Relaxed structures: Y2Sc2InN5

In Y2Sc2InN5, every In atom was replaced by Al or Ga. Each began in the structure of Y2Sc2InN5, and the atoms and the lattice relaxed within its symmetry.

Y2Sc2InN5 (C2/m), relaxed in PBE (SIESTA):
{"group": "C2/m", "cell": {"a": 11.138, "b": 3.362, "c": 8.166, "beta": 119.97}, "sites": [["In", "2c", 0, 0, 0.5], ["N", "2a", 0, 0, 0], ["N", "4i", 0.1128, 0.5, 0.4014], ["N", "4i", 0.2041, 0, 0.7939], ["Sc", "4i", 0.2044, 0, 0.3087], ["Y", "4i", 0.0966, 0.5, 0.8951]]}

Y2Sc2AlN5 (C2/m), relaxed in PBEsol (VASP):
{"group": "C2/m", "cell": {"a": 10.72, "b": 3.256, "c": 7.938, "beta": 119.97}, "sites": [["Al", "2c", 0, 0, 0.5], ["N", "2a", 0, 0, 0], ["N", "4i", 0.1008, 0.5, 0.4115], ["N", "4i", 0.1939, 0, 0.7742], ["Sc", "4i", 0.2054, 0, 0.3116], ["Y", "4i", 0.0971, 0.5, 0.8908]]}

Y2Sc2AlN5 (C2/m), relaxed in PBE (SIESTA):
{"group": "C2/m", "cell": {"a": 10.842, "b": 3.294, "c": 8.034, "beta": 120.04}, "sites": [["Al", "2c", 0, 0, 0.5], ["N", "2a", 0, 0, 0], ["N", "4i", 0.1015, 0.5, 0.4117], ["N", "4i", 0.1936, 0, 0.7741], ["Sc", "4i", 0.2072, 0, 0.3122], ["Y", "4i", 0.0961, 0.5, 0.8902]]}

Y2Sc2GaN5 (C2/m), unstable to distortion according to a learned potential, relaxed in PBEsol (VASP):
{"group": "C2/m", "cell": {"a": 10.84, "b": 3.296, "c": 7.953, "beta": 120.55}, "sites": [["Ga", "2c", 0, 0, 0.5], ["N", "2a", 0, 0, 0], ["N", "4i", 0.1075, 0.5, 0.4055], ["N", "4i", 0.1946, 0, 0.7784], ["Sc", "4i", 0.2049, 0, 0.3108], ["Y", "4i", 0.0961, 0.5, 0.8902]]}

Y2Sc2GaN5 (C2/m), unstable to distortion according to a learned potential, relaxed in PBE (SIESTA):
{"group": "C2/m", "cell": {"a": 10.996, "b": 3.343, "c": 8.068, "beta": 120.86}, "sites": [["Ga", "2c", 0, 0, 0.5], ["N", "2a", 0, 0, 0], ["N", "4i", 0.1096, 0.5, 0.4039], ["N", "4i", 0.1936, 0, 0.7782], ["Sc", "4i", 0.2067, 0, 0.312], ["Y", "4i", 0.0948, 0.5, 0.89]]}

Y2Sc2GaN5 (C2/m), held on the lattice of Y2Sc2InN5, relaxed in r2SCAN (VASP):
{"group": "C2/m", "cell": {"a": 11.067, "b": 3.343, "c": 8.123, "beta": 119.94}, "sites": [["Ga", "2c", 0, 0, 0.5], ["N", "2a", 0, 0, 0], ["N", "4i", 0.1072, 0.5, 0.4066], ["N", "4i", 0.1932, 0, 0.7771], ["Sc", "4i", 0.2092, 0, 0.3131], ["Y", "4i", 0.0931, 0.5, 0.8876]]}

Y2Sc2GaN5 (C2/m), held on the lattice of Y2Sc2InN5, relaxed in PBEsol (VASP):
{"group": "C2/m", "cell": {"a": 10.995, "b": 3.32, "c": 8.057, "beta": 119.94}, "sites": [["Ga", "2c", 0, 0, 0.5], ["N", "2a", 0, 0, 0], ["N", "4i", 0.1076, 0.5, 0.4061], ["N", "4i", 0.1949, 0, 0.7791], ["Sc", "4i", 0.2072, 0, 0.3119], ["Y", "4i", 0.0943, 0.5, 0.8885]]}

Y2Sc2GaN5 (C2/m), held on the lattice of Y2Sc2InN5, relaxed in PBE (SIESTA):
{"group": "C2/m", "cell": {"a": 11.138, "b": 3.361, "c": 8.165, "beta": 119.96}, "sites": [["Ga", "2c", 0, 0, 0.5], ["N", "2a", 0, 0, 0], ["N", "4i", 0.1093, 0.5, 0.4052], ["N", "4i", 0.1947, 0, 0.7794], ["Sc", "4i", 0.2091, 0, 0.3131], ["Y", "4i", 0.093, 0.5, 0.888]]}
